Relaxed structures: SrMg6Ge2

In SrMg6Ge2, one Ge atom in 8 was replaced by Si, Ga or Bi. All runs used one cell of 36 atoms, in which the atoms and the lattice relaxed.

SrMg6Ge2 (P4/mmm), relaxed in r2SCAN (our DFT code):
{"group": "P4/mmm", "cell": {"a": 4.476, "c": 10.367}, "sites": [["Ge", "2h", 0.5, 0.5, 0.1268], ["Mg", "1b", 0, 0, 0.5], ["Mg", "1d", 0.5, 0.5, 0.5], ["Mg", "4i", 0, 0.5, 0.281], ["Sr", "1a", 0, 0, 0]]}

SrMg6Ge2 (P4/mmm), relaxed in PBEsol (our DFT code):
{"group": "P4/mmm", "cell": {"a": 4.448, "c": 10.366}, "sites": [["Ge", "2h", 0.5, 0.5, 0.1246], ["Mg", "1b", 0, 0, 0.5], ["Mg", "1d", 0.5, 0.5, 0.5], ["Mg", "4i", 0, 0.5, 0.2807], ["Sr", "1a", 0, 0, 0]]}

SrMg6Ge2 (P4/mmm), relaxed in BEEF-vdW (VASP):
{"group": "P4/mmm", "cell": {"a": 4.501, "c": 10.481}, "sites": [["Ge", "2h", 0.5, 0.5, 0.1272], ["Mg", "1b", 0, 0, 0.5], ["Mg", "1d", 0.5, 0.5, 0.5], ["Mg", "4i", 0, 0.5, 0.2836], ["Sr", "1a", 0, 0, 0]]}

SrMg6Ge2 (P4/mmm), relaxed in r2SCAN+SOC (our DFT code):
{"group": "P4/mmm", "cell": {"a": 4.476, "c": 10.368}, "sites": [["Ge", "2h", 0.5, 0.5, 0.1268], ["Mg", "1b", 0, 0, 0.5], ["Mg", "1d", 0.5, 0.5, 0.5], ["Mg", "4i", 0, 0.5, 0.2809], ["Sr", "1a", 0, 0, 0]]}

SrMg6Ge2 (P4/mmm), relaxed in HSE06 (our DFT code):
{"group": "P4/mmm", "cell": {"a": 4.492, "c": 10.381}, "sites": [["Ge", "2h", 0.5, 0.5, 0.1267], ["Mg", "1b", 0, 0, 0.5], ["Mg", "1d", 0.5, 0.5, 0.5], ["Mg", "4i", 0, 0.5, 0.2801], ["Sr", "1a", 0, 0, 0]]}

SrMg6Ge2 (P4/mmm), relaxed in HSE12s (our DFT code):
{"group": "P4/mmm", "cell": {"a": 4.495, "c": 10.383}, "sites": [["Ge", "2h", 0.5, 0.5, 0.1264], ["Mg", "1b", 0, 0, 0.5], ["Mg", "1d", 0.5, 0.5, 0.5], ["Mg", "4i", 0, 0.5, 0.2797], ["Sr", "1a", 0, 0, 0]]}

Si substituting for Ge in SrMg6Ge2 (P4/mmm), 1 in 8, relaxed in r2SCAN (our DFT code):
{"group": "I4mm", "cell": {"a": 8.949, "c": 20.686}, "sites": [["Ge", "2a", 0, 0, 0.1893], ["Ge", "2a", 0, 0, 0.6865], ["Ge", "2a", 0, 0, 0.8136], ["Ge", "4b", 0, 0.5, 0.1864], ["Ge", "4b", 0, 0.5, 0.3135], ["Mg", "2a", 0, 0, 0.5002], ["Mg", "2a", 0, 0, 0.9997], ["Mg", "4b", 0, 0.5, 0.4998], ["Mg", "8c", 0.2499, 0.2499, 0.5], ["Mg", "8d", 0, 0.2481, 0.3897], ["Mg", "8d", 0, 0.2489, 0.1099], ["Mg", "8d", 0, 0.2502, 0.6095], ["Mg", "8d", 0, 0.2502, 0.8905], ["Si", "2a", 0, 0, 0.3121], ["Sr", "8c", 0.2498, 0.2498, 0.7502]]}

Si substituting for Ge in SrMg6Ge2 (P4/mmm), 1 in 8, relaxed in PBEsol (our DFT code):
{"group": "I4mm", "cell": {"a": 8.893, "c": 20.682}, "sites": [["Ge", "2a", 0, 0, 0.1902], ["Ge", "2a", 0, 0, 0.6877], ["Ge", "2a", 0, 0, 0.8124], ["Ge", "4b", 0, 0.5, 0.1876], ["Ge", "4b", 0, 0.5, 0.3123], ["Mg", "2a", 0, 0, 0.5001], ["Mg", "2a", 0, 0, 0.9998], ["Mg", "4b", 0, 0.5, 0.4998], ["Mg", "8c", 0.2499, 0.2499, 0.4999], ["Mg", "8d", 0, 0.2481, 0.3895], ["Mg", "8d", 0, 0.249, 0.11], ["Mg", "8d", 0, 0.2502, 0.6097], ["Mg", "8d", 0, 0.2503, 0.8903], ["Si", "2a", 0, 0, 0.3113], ["Sr", "8c", 0.25, 0.25, 0.2502]]}

Si substituting for Ge in SrMg6Ge2 (P4/mmm), 1 in 8, relaxed in BEEF-vdW (VASP):
{"group": "I4mm", "cell": {"a": 8.994, "c": 20.899}, "sites": [["Ge", "2a", 0, 0, 0.1898], ["Ge", "2a", 0, 0, 0.6864], ["Ge", "2a", 0, 0, 0.8136], ["Ge", "4b", 0, 0.5, 0.1862], ["Ge", "4b", 0, 0.5, 0.3136], ["Mg", "2a", 0, 0, 0.5002], ["Mg", "2a", 0, 0, 0.9998], ["Mg", "4b", 0, 0.5, 0.4998], ["Mg", "8c", 0.2498, 0.2498, 0.4999], ["Mg", "8d", 0, 0.2475, 0.3907], ["Mg", "8d", 0, 0.2488, 0.1087], ["Mg", "8d", 0, 0.2501, 0.6083], ["Mg", "8d", 0, 0.2503, 0.8918], ["Si", "2a", 0, 0, 0.3125], ["Sr", "8c", 0.2497, 0.2497, 0.2503]]}

Si substituting for Ge in SrMg6Ge2 (P4/mmm), 1 in 8, relaxed in r2SCAN+SOC (our DFT code):
{"group": "I4mm", "cell": {"a": 8.947, "c": 20.693}, "sites": [["Ge", "2a", 0, 0, 0.1894], ["Ge", "2a", 0, 0, 0.6865], ["Ge", "2a", 0, 0, 0.8136], ["Ge", "4b", 0, 0.5, 0.1864], ["Ge", "4b", 0, 0.5, 0.3134], ["Mg", "2a", 0, 0, 0.5002], ["Mg", "2a", 0, 0, 0.9997], ["Mg", "4b", 0, 0.5, 0.4999], ["Mg", "8c", 0.2499, 0.2499, 0.5], ["Mg", "8d", 0, 0.2481, 0.3897], ["Mg", "8d", 0, 0.2489, 0.1099], ["Mg", "8d", 0, 0.2502, 0.6096], ["Mg", "8d", 0, 0.2503, 0.8905], ["Si", "2a", 0, 0, 0.3121], ["Sr", "8c", 0.2497, 0.2497, 0.7502]]}

Si substituting for Ge in SrMg6Ge2 (P4/mmm), 1 in 8, relaxed in HSE06 (our DFT code):
{"group": "I4mm", "cell": {"a": 8.978, "c": 20.724}, "sites": [["Ge", "2a", 0, 0, 0.1895], ["Ge", "2a", 0, 0, 0.6866], ["Ge", "2a", 0, 0, 0.8135], ["Ge", "4b", 0, 0.5, 0.1864], ["Ge", "4b", 0, 0.5, 0.3134], ["Mg", "2a", 0, 0, 0.5002], ["Mg", "2a", 0, 0, 0.9997], ["Mg", "4b", 0, 0.5, 0.4998], ["Mg", "8c", 0.2499, 0.2499, 0.5], ["Mg", "8d", 0, 0.2478, 0.3892], ["Mg", "8d", 0, 0.2488, 0.1104], ["Mg", "8d", 0, 0.2501, 0.61], ["Mg", "8d", 0, 0.2502, 0.89], ["Si", "2a", 0, 0, 0.3123], ["Sr", "8c", 0.2499, 0.2499, 0.7502]]}

Si substituting for Ge in SrMg6Ge2 (P4/mmm), 1 in 8, relaxed in HSE12s (our DFT code):
{"group": "I4mm", "cell": {"a": 8.982, "c": 20.728}, "sites": [["Ge", "2a", 0, 0, 0.1896], ["Ge", "2a", 0, 0, 0.6868], ["Ge", "2a", 0, 0, 0.8133], ["Ge", "4b", 0, 0.5, 0.1866], ["Ge", "4b", 0, 0.5, 0.3132], ["Mg", "2a", 0, 0, 0.5002], ["Mg", "2a", 0, 0, 0.9997], ["Mg", "4b", 0, 0.5, 0.4998], ["Mg", "8c", 0.2499, 0.2499, 0.5], ["Mg", "8d", 0, 0.2478, 0.389], ["Mg", "8d", 0, 0.2488, 0.1105], ["Mg", "8d", 0, 0.2501, 0.6102], ["Mg", "8d", 0, 0.2502, 0.8899], ["Si", "2a", 0, 0, 0.3121], ["Sr", "8c", 0.2499, 0.2499, 0.7502]]}

Ga substituting for Ge in SrMg6Ge2 (P4/mmm), 1 in 8, relaxed in r2SCAN (our DFT code):
{"group": "I4mm", "cell": {"a": 8.958, "c": 20.733}, "sites": [["Ga", "2a", 0, 0, 0.3127], ["Ge", "2a", 0, 0, 0.1889], ["Ge", "2a", 0, 0, 0.6868], ["Ge", "2a", 0, 0, 0.8137], ["Ge", "4b", 0, 0.5, 0.187], ["Ge", "4b", 0, 0.5, 0.3129], ["Mg", "2a", 0, 0, 0.4994], ["Mg", "2a", 0, 0, 0.9997], ["Mg", "4b", 0, 0.5, 0.4997], ["Mg", "8c", 0.2496, 0.2496, 0.0001], ["Mg", "8d", 0, 0.2495, 0.1098], ["Mg", "8d", 0, 0.2499, 0.3902], ["Mg", "8d", 0, 0.2502, 0.6092], ["Mg", "8d", 0, 0.2504, 0.8907], ["Sr", "8c", 0.2488, 0.2488, 0.7499]]}

Ga substituting for Ge in SrMg6Ge2 (P4/mmm), 1 in 8, relaxed in PBEsol (our DFT code):
{"group": "I4mm", "cell": {"a": 8.905, "c": 20.716}, "sites": [["Ga", "2a", 0, 0, 0.3119], ["Ge", "2a", 0, 0, 0.1895], ["Ge", "2a", 0, 0, 0.6878], ["Ge", "2a", 0, 0, 0.8128], ["Ge", "4b", 0, 0.5, 0.1879], ["Ge", "4b", 0, 0.5, 0.3119], ["Mg", "2a", 0, 0, 0.4996], ["Mg", "2a", 0, 0, 0.9998], ["Mg", "4b", 0, 0.5, 0.4998], ["Mg", "8c", 0.2496, 0.2496, 0.0001], ["Mg", "8d", 0, 0.2496, 0.1099], ["Mg", "8d", 0, 0.25, 0.3901], ["Mg", "8d", 0, 0.2503, 0.6095], ["Mg", "8d", 0, 0.2505, 0.8905], ["Sr", "8c", 0.2487, 0.2487, 0.7498]]}

Ga substituting for Ge in SrMg6Ge2 (P4/mmm), 1 in 8, relaxed in BEEF-vdW (VASP):
{"group": "I4mm", "cell": {"a": 9.007, "c": 20.967}, "sites": [["Ga", "2a", 0, 0, 0.3126], ["Ge", "2a", 0, 0, 0.1882], ["Ge", "2a", 0, 0, 0.6866], ["Ge", "2a", 0, 0, 0.8142], ["Ge", "4b", 0, 0.5, 0.1867], ["Ge", "4b", 0, 0.5, 0.313], ["Mg", "2a", 0, 0, 0.4996], ["Mg", "2a", 0, 0, 0.9998], ["Mg", "4b", 0, 0.5, 0.4998], ["Mg", "8c", 0.2497, 0.2497, 0.0001], ["Mg", "8d", 0, 0.2497, 0.1085], ["Mg", "8d", 0, 0.2501, 0.3915], ["Mg", "8d", 0, 0.2503, 0.608], ["Mg", "8d", 0, 0.2506, 0.892], ["Sr", "8c", 0.2487, 0.2487, 0.7498]]}

Ga substituting for Ge in SrMg6Ge2 (P4/mmm), 1 in 8, relaxed in r2SCAN+SOC (our DFT code):
{"group": "I4mm", "cell": {"a": 8.957, "c": 20.735}, "sites": [["Ga", "2a", 0, 0, 0.3127], ["Ge", "2a", 0, 0, 0.1889], ["Ge", "2a", 0, 0, 0.6868], ["Ge", "2a", 0, 0, 0.8137], ["Ge", "4b", 0, 0.5, 0.1869], ["Ge", "4b", 0, 0.5, 0.3129], ["Mg", "2a", 0, 0, 0.4994], ["Mg", "2a", 0, 0, 0.9997], ["Mg", "4b", 0, 0.5, 0.4997], ["Mg", "8c", 0.2496, 0.2496, 0.0001], ["Mg", "8d", 0, 0.2494, 0.1098], ["Mg", "8d", 0, 0.2499, 0.3902], ["Mg", "8d", 0, 0.2502, 0.6093], ["Mg", "8d", 0, 0.2504, 0.8907], ["Sr", "8c", 0.2488, 0.2488, 0.7499]]}

Ga substituting for Ge in SrMg6Ge2 (P4/mmm), 1 in 8, relaxed in HSE06 (our DFT code):
{"group": "I4mm", "cell": {"a": 8.991, "c": 20.776}, "sites": [["Ga", "2a", 0, 0, 0.3129], ["Ge", "2a", 0, 0, 0.1886], ["Ge", "2a", 0, 0, 0.6869], ["Ge", "2a", 0, 0, 0.8134], ["Ge", "4b", 0, 0.5, 0.1872], ["Ge", "4b", 0, 0.5, 0.3129], ["Mg", "2a", 0, 0, 0.4992], ["Mg", "2a", 0, 0, 0.9998], ["Mg", "4b", 0, 0.5, 0.4996], ["Mg", "8c", 0.2495, 0.2495, 0.0001], ["Mg", "8d", 0, 0.2496, 0.1102], ["Mg", "8d", 0, 0.25, 0.3897], ["Mg", "8d", 0, 0.2503, 0.6097], ["Mg", "8d", 0, 0.2504, 0.8903], ["Sr", "8c", 0.249, 0.249, 0.75]]}

Ga substituting for Ge in SrMg6Ge2 (P4/mmm), 1 in 8, relaxed in HSE12s (our DFT code):
{"group": "I4mm", "cell": {"a": 8.996, "c": 20.787}, "sites": [["Ga", "2a", 0, 0, 0.3127], ["Ge", "2a", 0, 0, 0.1886], ["Ge", "2a", 0, 0, 0.6871], ["Ge", "2a", 0, 0, 0.8133], ["Ge", "4b", 0, 0.5, 0.1873], ["Ge", "4b", 0, 0.5, 0.3127], ["Mg", "2a", 0, 0, 0.4993], ["Mg", "2a", 0, 0, 0.9998], ["Mg", "4b", 0, 0.5, 0.4997], ["Mg", "8c", 0.2495, 0.2495, 0.0001], ["Mg", "8d", 0, 0.2496, 0.1104], ["Mg", "8d", 0, 0.2502, 0.3896], ["Mg", "8d", 0, 0.2503, 0.6099], ["Mg", "8d", 0, 0.2504, 0.8901], ["Sr", "8c", 0.2489, 0.2489, 0.7499]]}

Bi substituting for Ge in SrMg6Ge2 (P4/mmm), 1 in 8, relaxed in r2SCAN (our DFT code):
{"group": "I4mm", "cell": {"a": 8.998, "c": 20.99}, "sites": [["Bi", "2a", 0, 0, 0.3107], ["Ge", "2a", 0, 0, 0.1718], ["Ge", "2a", 0, 0, 0.6858], ["Ge", "2a", 0, 0, 0.8142], ["Ge", "4b", 0, 0.5, 0.1871], ["Ge", "4b", 0, 0.5, 0.314], ["Mg", "2a", 0, 0, 0.0017], ["Mg", "2a", 0, 0, 0.4994], ["Mg", "4b", 0, 0.5, 0.0017], ["Mg", "8c", 0.2497, 0.2497, 0.5005], ["Mg", "8d", 0, 0.2486, 0.8911], ["Mg", "8d", 0, 0.2491, 0.609], ["Mg", "8d", 0, 0.2565, 0.1078], ["Mg", "8d", 0, 0.2607, 0.3956], ["Sr", "8c", 0.2447, 0.2447, 0.7487]]}

Bi substituting for Ge in SrMg6Ge2 (P4/mmm), 1 in 8, relaxed in PBEsol (our DFT code):
{"group": "I4mm", "cell": {"a": 8.945, "c": 20.963}, "sites": [["Bi", "2a", 0, 0, 0.3095], ["Ge", "2a", 0, 0, 0.1733], ["Ge", "2a", 0, 0, 0.6874], ["Ge", "2a", 0, 0, 0.8127], ["Ge", "4b", 0, 0.5, 0.1884], ["Ge", "4b", 0, 0.5, 0.3127], ["Mg", "2a", 0, 0, 0.0014], ["Mg", "2a", 0, 0, 0.4995], ["Mg", "4b", 0, 0.5, 0.0017], ["Mg", "8c", 0.2498, 0.2498, 0.5006], ["Mg", "8d", 0, 0.2486, 0.8907], ["Mg", "8d", 0, 0.249, 0.6093], ["Mg", "8d", 0, 0.2566, 0.1079], ["Mg", "8d", 0, 0.2605, 0.3956], ["Sr", "8c", 0.245, 0.245, 0.7486]]}

Bi substituting for Ge in SrMg6Ge2 (P4/mmm), 1 in 8, relaxed in BEEF-vdW (VASP):
{"group": "I4mm", "cell": {"a": 9.054, "c": 21.21}, "sites": [["Bi", "2a", 0, 0, 0.3108], ["Ge", "2a", 0, 0, 0.172], ["Ge", "2a", 0, 0, 0.6856], ["Ge", "2a", 0, 0, 0.8145], ["Ge", "4b", 0, 0.5, 0.187], ["Ge", "4b", 0, 0.5, 0.3144], ["Mg", "2a", 0, 0, 0.0012], ["Mg", "2a", 0, 0, 0.4996], ["Mg", "4b", 0, 0.5, 0.0016], ["Mg", "8c", 0.2499, 0.2499, 0.5006], ["Mg", "8d", 0, 0.2488, 0.8924], ["Mg", "8d", 0, 0.2493, 0.6076], ["Mg", "8d", 0, 0.2564, 0.1062], ["Mg", "8d", 0, 0.2604, 0.3974], ["Sr", "8c", 0.2442, 0.2442, 0.7484]]}

Bi substituting for Ge in SrMg6Ge2 (P4/mmm), 1 in 8, relaxed in r2SCAN+SOC (our DFT code):
{"group": "I4mm", "cell": {"a": 8.994, "c": 21.003}, "sites": [["Bi", "2a", 0, 0, 0.3108], ["Ge", "2a", 0, 0, 0.1715], ["Ge", "2a", 0, 0, 0.6861], ["Ge", "2a", 0, 0, 0.8141], ["Ge", "4b", 0, 0.5, 0.1872], ["Ge", "4b", 0, 0.5, 0.3139], ["Mg", "2a", 0, 0, 0.0019], ["Mg", "2a", 0, 0, 0.4995], ["Mg", "4b", 0, 0.5, 0.0017], ["Mg", "8c", 0.2496, 0.2496, 0.5005], ["Mg", "8d", 0, 0.2486, 0.8911], ["Mg", "8d", 0, 0.249, 0.6091], ["Mg", "8d", 0, 0.2567, 0.1078], ["Mg", "8d", 0, 0.2608, 0.3957], ["Sr", "8c", 0.2448, 0.2448, 0.7486]]}

Bi substituting for Ge in SrMg6Ge2 (P4/mmm), 1 in 8, relaxed in HSE06 (our DFT code):
{"group": "I4mm", "cell": {"a": 9.024, "c": 21.038}, "sites": [["Bi", "2a", 0, 0, 0.3102], ["Ge", "2a", 0, 0, 0.172], ["Ge", "2a", 0, 0, 0.6863], ["Ge", "2a", 0, 0, 0.8138], ["Ge", "4b", 0, 0.5, 0.1876], ["Ge", "4b", 0, 0.5, 0.3138], ["Mg", "2a", 0, 0, 0.0015], ["Mg", "2a", 0, 0, 0.4993], ["Mg", "4b", 0, 0.5, 0.0017], ["Mg", "8c", 0.2493, 0.2493, 0.5005], ["Mg", "8d", 0, 0.2487, 0.8906], ["Mg", "8d", 0, 0.2491, 0.6095], ["Mg", "8d", 0, 0.2568, 0.1081], ["Mg", "8d", 0, 0.2605, 0.3953], ["Sr", "8c", 0.2448, 0.2448, 0.7487]]}

Bi substituting for Ge in SrMg6Ge2 (P4/mmm), 1 in 8, relaxed in HSE12s (our DFT code):
{"group": "I4mm", "cell": {"a": 9.03, "c": 21.038}, "sites": [["Bi", "2a", 0, 0, 0.3101], ["Ge", "2a", 0, 0, 0.1721], ["Ge", "2a", 0, 0, 0.6865], ["Ge", "2a", 0, 0, 0.8136], ["Ge", "4b", 0, 0.5, 0.1877], ["Ge", "4b", 0, 0.5, 0.3136], ["Mg", "2a", 0, 0, 0.0015], ["Mg", "2a", 0, 0, 0.4993], ["Mg", "4b", 0, 0.5, 0.0017], ["Mg", "8c", 0.2493, 0.2493, 0.5005], ["Mg", "8d", 0, 0.2487, 0.8904], ["Mg", "8d", 0, 0.2491, 0.6097], ["Mg", "8d", 0, 0.2568, 0.1082], ["Mg", "8d", 0, 0.2606, 0.3951], ["Sr", "8c", 0.2449, 0.2449, 0.7487]]}
